Crystal record: Ti3Ta2Ru5 (P2/m)

This crystal was built from Ti3Nb2Ru5 (P2/m; itself made from TiRu by substitution) by replacing Nb by Ta.

We optimised the atoms and lattice with plane-wave r2SCAN in VASP, keeping the symmetry. We then ran AM05+SOC (VASP) on the result. For comparison we relaxed it with PBEsol (Quantum ESPRESSO) and the machine-learned potential MACE-MPA-0.

Computing times, on virtual CPUs of a shared Intel Xeon server
Method | k-points | One run
r2SCAN (VASP) | 5×11×5 | not given
r2SCAN (GPAW) | 5×11×5 | 6.1 min on 8 CPUs
PBEsol (Quantum ESPRESSO) | 5×11×5 | not given
AM05+SOC (VASP) | 5×11×5 | not given
rSCAN (GPAW) | 5×11×5 | 6 min on 8 CPUs
MACE-MPA-0 | n/a | under 1 s on 1 CPU
One run is the wall time to compute the 10-atom cell from scratch, at fixed geometry with those k-points, plus any analysis of its bands, orbitals and charges, which differs between methods.

The density of states is a broadened average over interpolated bands, and can be 20% or more from the value at the Fermi level itself.

Property | r2SCAN | PBEsol | AM05+SOC | MACE-MPA-0
Formation energy (eV/atom) | −0.662 | −0.581 | n/a | −0.600
Volume per atom (Å³) | 14.98 | 14.66 | n/a | 15.03
Bulk modulus (GPa) | n/a | n/a | n/a | 226
Density of states within 0.4 eV of E_F (states/eV per atom) | 0.87 | 0.89 | 0.94 | n/a

It has no band gap in r2SCAN, and the states at the Fermi level are mainly Ru d and Ti d.

At 0 K, MACE-MPA-0 finds no imaginary vibration in a supercell of 20 atoms.

The crystal is monoclinic (P2/m). Its primitive cell in extended XYZ format, in Å:
10
Lattice="6.9434 0 0.0419 0 -3.1077 0 0.0502 0 -6.9417" pbc="T T T"
Ti 4.187 0 -4.818
Ti 2.806 0 -2.082
Ti 0.025 0 -3.471
Ta 1.431 0 -6.224
Ta 5.562 0 -0.676
Ru 3.472 -1.554 0.021
Ru 0.727 -1.554 -1.413
Ru 4.875 -1.554 -2.767
Ru 2.118 -1.554 -4.132
Ru 6.267 -1.554 -5.486